Relaxed structures: CaPd2Ge2

In strained CaPd2Ge2, one Ge atom in 10 was replaced by Si or Bi. All runs used one cell of 25 atoms, in which the atoms and the lattice normal to the strained plane relaxed.

CaPd2Ge2 (I4/mmm), under -1.5% of biaxial strain in the (001) plane (on the ordered crystal's own axes), relaxed in PBE (VASP):
{"group": "I4/mmm", "cell": {"a": 4.289, "c": 10.352}, "sites": [["Ca", "2a", 0, 0, 0], ["Ge", "4e", 0, 0, 0.3775], ["Pd", "4d", 0, 0.5, 0.25]]}

CaPd2Ge2 (I4/mmm), under -1.5% of biaxial strain in the (001) plane (on the ordered crystal's own axes), relaxed in r2SCAN (VASP):
{"group": "I4/mmm", "cell": {"a": 4.289, "c": 10.189}, "sites": [["Ca", "2a", 0, 0, 0], ["Ge", "4e", 0, 0, 0.3767], ["Pd", "4d", 0, 0.5, 0.25]]}

Si substituting for Ge in CaPd2Ge2 (I4/mmm), under -1.5% of biaxial strain in the (001) plane (on the ordered crystal's own axes), 1 in 10, relaxed in PBE (VASP):
{"group": "I4", "cell": {"a": 9.592, "c": 10.286}, "sites": [["Ca", "2a", 0, 0, 0.199], ["Ca", "8c", 0.1002, 0.7, 0.7005], ["Ge", "2a", 0, 0, 0.5872], ["Ge", "8c", 0.0999, 0.7008, 0.3225], ["Ge", "8c", 0.1, 0.7002, 0.0762], ["Pd", "4b", 0, 0.5, 0.4496], ["Pd", "8c", 0.0985, 0.196, 0.9455], ["Pd", "8c", 0.0993, 0.198, 0.452], ["Si", "2a", 0, 0, 0.8278]]}

Bi substituting for Ge in CaPd2Ge2 (I4/mmm), under -1.5% of biaxial strain in the (001) plane (on the ordered crystal's own axes), 1 in 10, relaxed in PBE (VASP):
{"group": "I4", "cell": {"a": 9.592, "c": 10.597}, "sites": [["Bi", "2a", 0, 0, 0.8201], ["Ca", "2a", 0, 0, 0.1986], ["Ca", "8c", 0.1003, 0.696, 0.6986], ["Ge", "2a", 0, 0, 0.5566], ["Ge", "8c", 0.1002, 0.6986, 0.3205], ["Ge", "8c", 0.103, 0.697, 0.08], ["Pd", "4b", 0, 0.5, 0.449], ["Pd", "8c", 0.1002, 0.2029, 0.4428], ["Pd", "8c", 0.1052, 0.2156, 0.9648]]}

Bi substituting for Ge in CaPd2Ge2 (I4/mmm), under -1.5% of biaxial strain in the (001) plane (on the ordered crystal's own axes), 1 in 10, relaxed in r2SCAN (VASP):
{"group": "I4", "cell": {"a": 9.592, "c": 10.409}, "sites": [["Bi", "2a", 0, 0, 0.8232], ["Ca", "2a", 0, 0, 0.1986], ["Ca", "8c", 0.0997, 0.6967, 0.6992], ["Ge", "2a", 0, 0, 0.5576], ["Ge", "8c", 0.0981, 0.6999, 0.3206], ["Ge", "8c", 0.1021, 0.6982, 0.0785], ["Pd", "4b", 0, 0.5, 0.4483], ["Pd", "8c", 0.1005, 0.2018, 0.4442], ["Pd", "8c", 0.107, 0.2186, 0.9635]]}
